Relaxed structures from a DFT study of Cd on Al's site in Al2O3 (R-3c)

They can include metastable forms, forms that only their symmetry keeps from distorting, and reference structures, such as a clean host or a free molecule. Many lattices were held, and may come from another functional.

A supercell with the defect (31 Al, 1 Cd and 48 O atoms, charge -1), relaxed in r2SCAN:
80
Lattice="-4.7539 -8.2341 0 -9.5079 0 0 -4.7539 -2.7447 -8.6536" pbc="T T T"
Al -14.262 -8.234 -8.409
Al -9.509 -8.183 -8.43
Al -11.841 -4.141 -8.43
Al -7.174 -4.143 -8.43
O -13.411 -9.576 -7.559
O -8.425 -9.343 -7.616
O -11.15 -8.355 -7.565
O -15.849 -8.3 -7.558
O -13.526 -6.826 -7.559
O -8.763 -6.714 -7.581
O -10.943 -5.521 -7.581
O -6.203 -5.478 -7.566
O -13.386 -4.5 -7.615
O -8.818 -4.23 -7.58
O -11.17 -2.632 -7.566
O -6.712 -2.623 -7.616
Cd -4.754 -2.744 -7.028
Al -11.888 -6.874 -6.728
Al -7.119 -6.858 -6.728
Al -9.517 -2.736 -6.728
Al -9.508 -5.489 -6.252
Al -16.636 -9.589 -6.233
Al -11.903 -9.613 -6.233
Al -14.248 -5.501 -6.233
O -14.985 -9.715 -5.391
O -12.62 -8.122 -5.391
O -7.855 -8.104 -5.389
O -15.182 -6.869 -5.391
O -10.425 -6.86 -5.406
O -12.598 -5.616 -5.389
O -7.862 -5.6 -5.406
O -10.237 -4.011 -5.406
O -8.071 -2.751 -5.388
O -10.326 -9.662 -5.301
O -5.486 -4.113 -5.301
O -12.712 -2.695 -5.301
Al -14.262 -8.234 -4.56
Al -9.516 -8.232 -4.559
Al -11.879 -4.111 -4.559
Al -7.129 -4.125 -4.559
Al -4.754 -2.745 -4.172
Al -11.886 -6.858 -4.083
Al -7.134 -6.864 -4.084
Al -9.504 -2.745 -4.083
O -8.79 -6.965 -3.251
O -11.146 -5.371 -3.252
O -8.588 -4.13 -3.252
O -10.986 -8.209 -3.202
O -6.208 -8.235 -3.234
O -13.536 -6.974 -3.233
O -6.414 -5.408 -3.202
O -3.821 -4.104 -3.242
O -6.397 -2.872 -3.242
O -11.123 -2.849 -3.201
O -8.781 -1.257 -3.234
O -4.044 -1.255 -3.242
Al -9.508 -5.489 -2.403
Al -4.736 -5.478 -2.414
Al -7.13 -1.393 -2.414
Al -2.396 -1.363 -2.414
Al -14.262 -8.234 -1.91
Al -9.526 -8.235 -1.94
Al -11.877 -4.101 -1.94
Al -7.121 -4.132 -1.94
O -7.889 -8.347 -1.132
O -10.238 -6.746 -1.088
O -12.791 -5.463 -1.132
O -8.055 -5.494 -1.088
O -10.23 -4.23 -1.088
O -5.476 -4.229 -1.082
O -7.844 -2.66 -1.133
O -3.109 -2.629 -1.082
O -5.677 -1.378 -1.082
O -12.625 -8.345 -1.043
O -5.478 -6.763 -1.044
O -10.421 -1.362 -1.043
Al -7.178 -6.872 -0.243
Al -11.87 -6.817 -0.243
Al -9.476 -2.78 -0.242
Al -4.754 -2.745 -0.237

A supercell with the defect (63 Al, 1 Cd and 96 O atoms, charge -1), relaxed in r2SCAN:
160
Lattice="9.5079 -5.4894 -4.3268 0 10.9788 -4.3268 9.5079 5.4894 4.3268" pbc="T T T"
Cd 9.507 5.489 -7.028
Al 9.517 2.737 -6.232
Al 7.119 6.858 -6.232
Al 11.887 6.874 -6.232
O 8.781 -1.474 -5.412
O 8.58 1.358 -5.408
O 11.174 2.62 -5.398
O 6.189 5.48 -5.398
O 13.549 6.752 -5.408
O 15.901 8.342 -5.412
O 6.393 8.358 -5.408
O 11.159 8.368 -5.398
O 8.774 4.123 -5.297
O 11.057 5.537 -5.297
O 8.691 6.808 -5.297
Al 9.516 0.016 -4.568
Al 7.131 4.106 -4.552
Al 11.893 4.123 -4.552
Al 4.763 8.219 -4.568
Al 9.498 8.239 -4.552
Al 14.243 8.233 -4.568
Al 9.507 5.489 -4.162
Al 9.505 -2.689 -4.103
Al 7.129 1.37 -4.082
Al 11.888 1.378 -4.093
Al 4.757 5.483 -4.093
Al 14.264 5.489 -4.082
Al 2.426 9.581 -4.103
Al 7.129 9.609 -4.082
Al 11.877 9.607 -4.093
Al 16.591 9.576 -4.103
O 10.599 -3.85 -3.292
O 10.238 -1.216 -3.254
O 12.807 0.005 -3.252
O 3.108 5.374 -3.252
O 3.335 8.209 -3.254
O 0.873 9.214 -3.292
O 14.949 9.475 -3.254
O 12.607 11.089 -3.252
O 17.05 11.104 -3.292
O 7.859 -2.857 -3.242
O 5.48 -1.249 -3.246
O 8.047 -0.001 -3.243
O 5.478 1.261 -3.245
O 10.234 1.279 -3.248
O 7.838 2.831 -3.206
O 12.619 2.856 -3.244
O 5.671 4.112 -3.244
O 10.44 4.125 -3.225
O 15.184 4.114 -3.245
O 7.859 5.364 -3.225
O 12.644 5.373 -3.206
O 17.357 5.37 -3.246
O 5.498 6.965 -3.249
O 10.223 6.979 -3.225
O 14.992 6.97 -3.243
O 12.79 8.223 -3.248
O 17.559 8.235 -3.242
O 8.04 8.264 -3.206
O 5.483 9.499 -3.243
O 10.233 9.501 -3.244
O 3.103 11.09 -3.242
O 7.86 11.093 -3.245
O 5.686 12.347 -3.246
Al 7.131 -1.376 -2.399
Al 11.889 -1.376 -2.413
Al 4.755 2.746 -2.406
Al 14.259 2.745 -2.406
Al 9.507 2.76 -2.409
Al 2.371 6.86 -2.413
Al 7.144 6.854 -2.409
Al 11.871 6.854 -2.409
Al 16.641 6.864 -2.399
Al 4.75 10.98 -2.399
Al 9.508 10.977 -2.406
Al 14.262 10.984 -2.413
Al 4.755 0 -1.927
Al 9.508 0.009 -1.926
Al 14.246 0.003 -1.942
Al 2.387 4.129 -1.942
Al 7.137 4.118 -1.923
Al 11.88 4.122 -1.923
Al 16.638 4.118 -1.927
Al 4.761 8.229 -1.926
Al 9.505 8.228 -1.923
Al 14.253 8.23 -1.926
Al 7.13 12.35 -1.927
Al 11.889 12.336 -1.942
O 3.84 -1.379 -1.085
O 8.585 -1.359 -1.076
O 13.338 -1.363 -1.08
O 1.643 -0.108 -1.051
O 6.4 -0.106 -1.081
O 11.156 -0.102 -1.089
O 15.88 -0.112 -1.133
O 4.037 1.487 -1.088
O 8.781 1.486 -1.076
O 13.523 1.489 -1.099
O 18.287 1.477 -1.051
O 6.215 2.746 -1.075
O 10.961 2.749 -1.079
O 1.47 2.771 -1.133
O 15.709 2.753 -1.088
O 4.036 4.012 -1.099
O 8.779 4.006 -1.068
O 13.53 4.01 -1.075
O 1.658 5.598 -1.08
O 6.407 5.6 -1.079
O 11.156 5.6 -1.068
O 15.907 5.597 -1.081
O 3.841 6.857 -1.089
O 8.587 6.862 -1.068
O 13.338 6.862 -1.076
O 6.403 8.12 -1.076
O 11.154 8.119 -1.079
O 15.899 8.115 -1.076
O 4.038 9.712 -1.076
O 8.777 9.712 -1.075
O 13.525 9.713 -1.089
O 6.215 10.978 -1.081
O 10.964 10.967 -1.099
O 8.776 12.228 -1.088
O 13.526 12.233 -1.08
O 11.172 13.809 -1.133
O 8.592 15.099 -1.051
Al 11.881 1.374 -0.25
Al 4.757 5.491 -0.25
Al 11.884 9.602 -0.25
Al 2.403 1.422 -0.244
Al 7.136 1.37 -0.24
Al 16.582 1.37 -0.244
Al 9.507 5.489 -0.234
Al 14.261 5.496 -0.24
Al 7.125 9.603 -0.24
Al 9.538 13.676 -0.243
Al 9.508 2.744 0.239
Al 4.787 2.756 0.237
Al 14.235 2.768 0.237
Al 7.13 6.862 0.239
Al 11.884 6.862 0.239
Al 9.501 10.944 0.237
O 10.422 1.365 1.07
O 15.099 1.43 1.092
O 7.861 2.64 1.091
O 12.596 2.639 1.063
O 3.197 2.677 1.092
O 5.495 4.24 1.063
O 10.229 4.23 1.089
O 8.056 5.494 1.089
O 12.798 5.488 1.091
O 10.237 6.744 1.089
O 5.478 6.76 1.07
O 7.863 8.339 1.091
O 12.622 8.343 1.07
O 10.431 9.589 1.063
O 10.227 12.361 1.092
Al 7.126 4.13 1.921
Al 11.875 4.107 1.921
Al 9.521 8.231 1.921
Al 9.507 5.489 2.415

A supercell with the defect (31 Al, 1 Cd and 48 O atoms, charge -1), relaxed in HSE06:
80
Lattice="-4.7509 -8.2288 0 -9.5018 0 0 -4.7509 -2.7429 -8.6486" pbc="T T T"
Al -14.254 -8.229 -8.405
Al -9.504 -8.178 -8.427
Al -11.834 -4.139 -8.427
Al -7.171 -4.14 -8.428
O -13.403 -9.57 -7.557
O -8.421 -9.34 -7.616
O -15.841 -8.295 -7.556
O -11.144 -8.35 -7.564
O -13.518 -6.82 -7.557
O -8.758 -6.709 -7.579
O -10.936 -5.518 -7.579
O -6.201 -5.475 -7.564
O -13.381 -4.495 -7.615
O -8.813 -4.227 -7.579
O -11.164 -2.63 -7.564
O -6.705 -2.62 -7.616
Cd -4.752 -2.742 -7.022
Al -11.881 -6.87 -6.729
Al -7.115 -6.854 -6.729
Al -9.512 -2.735 -6.729
Al -9.503 -5.486 -6.25
Al -16.625 -9.582 -6.232
Al -11.896 -9.606 -6.232
Al -14.24 -5.498 -6.232
O -14.976 -9.709 -5.39
O -12.612 -8.116 -5.391
O -7.851 -8.099 -5.389
O -15.173 -6.865 -5.39
O -10.42 -6.855 -5.405
O -12.591 -5.612 -5.388
O -7.858 -5.597 -5.405
O -10.231 -4.008 -5.406
O -8.066 -2.749 -5.388
O -10.32 -9.657 -5.301
O -5.483 -4.11 -5.301
O -12.705 -2.694 -5.301
Al -14.254 -8.229 -4.561
Al -9.512 -8.227 -4.56
Al -11.872 -4.108 -4.56
Al -7.124 -4.123 -4.56
Al -4.752 -2.743 -4.171
Al -11.879 -6.853 -4.083
Al -7.13 -6.86 -4.083
Al -9.499 -2.744 -4.083
O -8.786 -6.961 -3.252
O -11.139 -5.367 -3.253
O -8.583 -4.128 -3.253
O -10.981 -8.204 -3.203
O -6.204 -8.23 -3.235
O -13.528 -6.97 -3.235
O -6.411 -5.405 -3.203
O -3.819 -4.101 -3.243
O -6.394 -2.871 -3.242
O -11.117 -2.847 -3.202
O -8.776 -1.256 -3.235
O -4.042 -1.254 -3.243
Al -9.503 -5.486 -2.406
Al -4.734 -5.475 -2.417
Al -7.127 -1.393 -2.416
Al -2.395 -1.362 -2.417
Al -14.254 -8.229 -1.912
Al -9.521 -8.23 -1.941
Al -11.87 -4.098 -1.941
Al -7.117 -4.13 -1.941
O -7.885 -8.342 -1.135
O -10.233 -6.742 -1.09
O -12.784 -5.46 -1.135
O -8.051 -5.491 -1.09
O -10.224 -4.228 -1.09
O -5.473 -4.227 -1.084
O -7.84 -2.659 -1.135
O -3.108 -2.627 -1.084
O -5.675 -1.378 -1.084
O -12.618 -8.341 -1.046
O -5.475 -6.758 -1.047
O -10.416 -1.361 -1.046
Al -7.173 -6.868 -0.247
Al -11.864 -6.813 -0.246
Al -9.471 -2.778 -0.246
Al -4.752 -2.743 -0.241

A supercell with the defect (31 Al, 1 Cd and 48 O atoms, charge -1), relaxed in PBEsol:
80
Lattice="-4.7727 -8.2666 0 -9.5455 0 0 -4.7727 -2.7555 -8.6721" pbc="T T T"
Al -14.319 -8.266 -8.428
Al -9.549 -8.217 -8.448
Al -11.889 -4.155 -8.448
Al -7.201 -4.16 -8.448
O -13.46 -9.614 -7.578
O -8.461 -9.384 -7.631
O -11.197 -8.389 -7.585
O -15.916 -8.337 -7.577
O -13.583 -6.848 -7.578
O -8.8 -6.74 -7.6
O -10.986 -5.542 -7.6
O -6.227 -5.502 -7.586
O -13.443 -4.514 -7.629
O -8.853 -4.248 -7.599
O -11.215 -2.64 -7.586
O -6.735 -2.632 -7.631
Cd -4.774 -2.755 -7.048
Al -11.936 -6.9 -6.749
Al -7.148 -6.887 -6.749
Al -9.554 -2.747 -6.749
Al -9.546 -5.511 -6.266
Al -11.948 -9.65 -6.246
Al -16.703 -9.629 -6.246
Al -14.307 -5.521 -6.247
O -15.044 -9.756 -5.406
O -12.669 -8.152 -5.406
O -7.886 -8.136 -5.403
O -15.245 -6.896 -5.406
O -10.47 -6.887 -5.42
O -12.648 -5.64 -5.403
O -7.893 -5.625 -5.421
O -10.277 -4.025 -5.421
O -8.105 -2.761 -5.403
O -10.366 -9.704 -5.315
O -5.507 -4.127 -5.316
O -12.766 -2.706 -5.315
Al -14.319 -8.267 -4.576
Al -9.554 -8.265 -4.575
Al -11.927 -4.128 -4.575
Al -7.158 -4.142 -4.574
Al -4.774 -2.756 -4.184
Al -11.934 -6.885 -4.092
Al -7.163 -6.892 -4.092
Al -9.543 -2.756 -4.092
O -8.826 -6.994 -3.261
O -11.192 -5.391 -3.262
O -8.621 -4.146 -3.262
O -3.835 -4.12 -3.252
O -6.424 -2.885 -3.251
O -4.062 -1.259 -3.252
O -6.231 -8.268 -3.244
O -11.029 -8.241 -3.212
O -13.591 -7.003 -3.243
O -6.442 -5.428 -3.212
O -11.168 -2.862 -3.211
O -8.818 -1.259 -3.244
Al -9.546 -5.511 -2.415
Al -4.757 -5.5 -2.426
Al -7.159 -1.398 -2.426
Al -2.405 -1.369 -2.426
Al -14.319 -8.267 -1.914
Al -9.563 -8.268 -1.944
Al -11.925 -4.118 -1.944
Al -7.151 -4.147 -1.944
O -7.918 -8.383 -1.135
O -10.278 -6.772 -1.093
O -5.5 -6.787 -1.05
O -12.846 -5.486 -1.135
O -8.09 -5.515 -1.093
O -10.272 -4.25 -1.093
O -5.498 -4.247 -1.088
O -7.876 -2.667 -1.136
O -3.122 -2.639 -1.088
O -5.702 -1.383 -1.087
O -12.674 -8.38 -1.049
O -10.466 -1.369 -1.049
Al -7.206 -6.898 -0.249
Al -11.918 -6.845 -0.249
Al -9.516 -2.791 -0.248
Al -4.774 -2.756 -0.245
